ZrRhZnIn (F-43m)

The starting structure is a calculated one from the Alexandria database (agm001370221).

The geometry is from r2SCAN (our DFT code, 500 eV cutoff) under symmetry constraints. Single-point runs followed with the hybrid HSE06 (our DFT code). Values from PBEsol (our DFT code) and the machine-learned potential SevenNet-l3i5 follow a separate relaxation.

Computing times, on virtual CPUs of a shared AMD EPYC server
Method | k-points | One run
r2SCAN (our DFT code) | 11×11×11 | 34 s on 1 CPU
r2SCAN (VASP) | 11×11×11 | not given
PBEsol (our DFT code) | 11×11×11 | 23 s on 1 CPU
r2SCAN+SOC (our DFT code) | 11×11×11 | 54 s on 1 CPU
HSE06 (our DFT code) | 10×10×10 | 53 s on 8 CPUs
SevenNet-l3i5 | n/a | under 1 s on 1 CPU
PBEsol+DMFT (w2dynamics) | 8×8×8 | not given
One run is the wall time to compute the 4-atom cell from scratch, at fixed geometry with those k-points, plus any analysis of its bands, orbitals and charges, which differs between methods. DMFT's k-points and times are for primitive cells, which can have fewer atoms, and one run covers its bands and all the iterations of its loop.

The Fermi velocity is from interpolated bands, which at times puts it 10 to 20% too low. HSE06 tends to make a metal's bands too wide and its moments too large, so a GGA is often nearer to measurement. The density of states is a broadened average over interpolated bands, and can be 20% or more from the value at the Fermi level itself.

The crystal is cubic (F-43m). Its primitive cell in extended XYZ format, in Å:
4
Lattice="0 3.2537 3.2537 3.2537 0 3.2537 3.2537 3.2537 0" pbc="T T T"
Zn 1.627 1.627 1.627
Zr 0 0 0
Rh 4.881 4.881 4.881
In 3.254 3.254 3.254

Property | Method and value
Formation energy (eV/atom) | r2SCAN gives −0.551, PBEsol gives −0.498, SevenNet-l3i5 gives −0.490
Volume per atom (Å³) | r2SCAN gives 17.22, PBEsol gives 16.88, SevenNet-l3i5 gives 17.62
Bulk modulus (GPa) | PBEsol gives 146, SevenNet-l3i5 gives 127
Density of states at E_F (states/eV per atom) | r2SCAN gives 0.41, HSE06 gives 0.32, PBEsol gives 0.43
Shear modulus (GPa) | PBEsol gives 34, SevenNet-l3i5 gives 23
Highest phonon at Γ (cm⁻¹) | PBEsol gives 197, SevenNet-l3i5 gives 147
Mean Fermi velocity (10⁵ m/s) | r2SCAN gives 2.9, HSE06 gives 3.0, PBEsol gives 2.8

It has no band gap in r2SCAN, and the states at the Fermi level are mainly Zr d and Rh d. It has none in HSE06 either. Dynamical mean-field theory (PBEsol+DMFT in w2dynamics; U = 4.5 eV and J = 0.67 eV on Rh d) describes the paramagnet at 600 K. Such results depend on U and J. The paramagnet is a Fermi liquid. It has a mass enhancement of 1.0 and no large unscreened d moment.

At 0 K, PBEsol finds no imaginary vibration at the zone centre, though SevenNet-l3i5 finds it unstable, with imaginary vibration in a supercell of 32 atoms (down to 46i cm⁻¹).